Pb6SSe5 (Cm)

This crystal was built from Cd6SSe5 (Cm; itself made from CdSe by substitution) by replacing Cd by Pb.

Method
Structure relaxed by PBE in the program GPAW. Also run on that structure: the hybrid PBE0 (VASP). Relaxed separately: the machine-learned potential PET-OMAD-S.

Computing times, on virtual CPUs of a shared server
Method | k-points | One run
PBE (GPAW) | 6×6×3 | 6.1 min on 8 CPUs
revTPSS (VASP) | 6×6×3 | not given
PBE0 (VASP) | 3×3×2 | not given
PET-OMAD-S | n/a | under 1 s on 1 CPU
One run is the wall time to compute the 12-atom cell from scratch, at fixed geometry with those k-points, plus any analysis of its bands, orbitals and charges, which differs between methods.

The cell's proportions changed by 36% as it relaxed. The PBE0 k-mesh misses a band edge, which was reached by a step of 0.53 eV along the PBE bands. Spin-orbit coupling is left out of the properties listed below, though the crystal holds Pb. The formation energy's elemental references include the S8 molecule. In PBE, the conduction edge lies off the points of symmetry and was only roughly located, which at times puts the electron mass 10% or more off.

Properties
Property | PBE | PBE0 | PET-OMAD-S
Band gap (eV) | 1.17 | 2.37 | n/a
Formation energy (eV/atom) | −0.481 | n/a | −0.407
Volume per atom (Å³) | 35.98 | n/a | 34.30
Harmonic-mean electron mass (m_e) | 0.238 | n/a | n/a

In PBE the gap is direct; the valence edge is mainly Se p and Pb s; the conduction edge is mainly Pb p. Local-orbital LDA in the program CP2K has no result, as its relaxation didn't settle in 14 steps.

Stability
At 0 K, PET-OMAD-S finds almost no stiffness against one strain.

Structure
The crystal is monoclinic (Cm). Its primitive cell in extended XYZ format, in Å:
12
Lattice="0 -5.1818 0 -7.5778 -2.5909 -1.0457 1.2806 0 -10.8178" pbc="T T T"
S -1.118 -2.591 -7.825
Se -3.157 -5.182 -5.085
Se -4.512 -5.182 -0.954
Se -5.257 -2.591 -9.034
Se -6.611 -2.591 -5.002
Se -1.06 -2.591 -1.124
Pb -5.869 -5.182 -3.66
Pb -1.721 -5.182 -2.466
Pb -0.419 -5.182 -6.624
Pb -3.742 -2.591 -6.457
Pb -2.449 -2.591 -10.432
Pb -5.949 -5.182 -10.351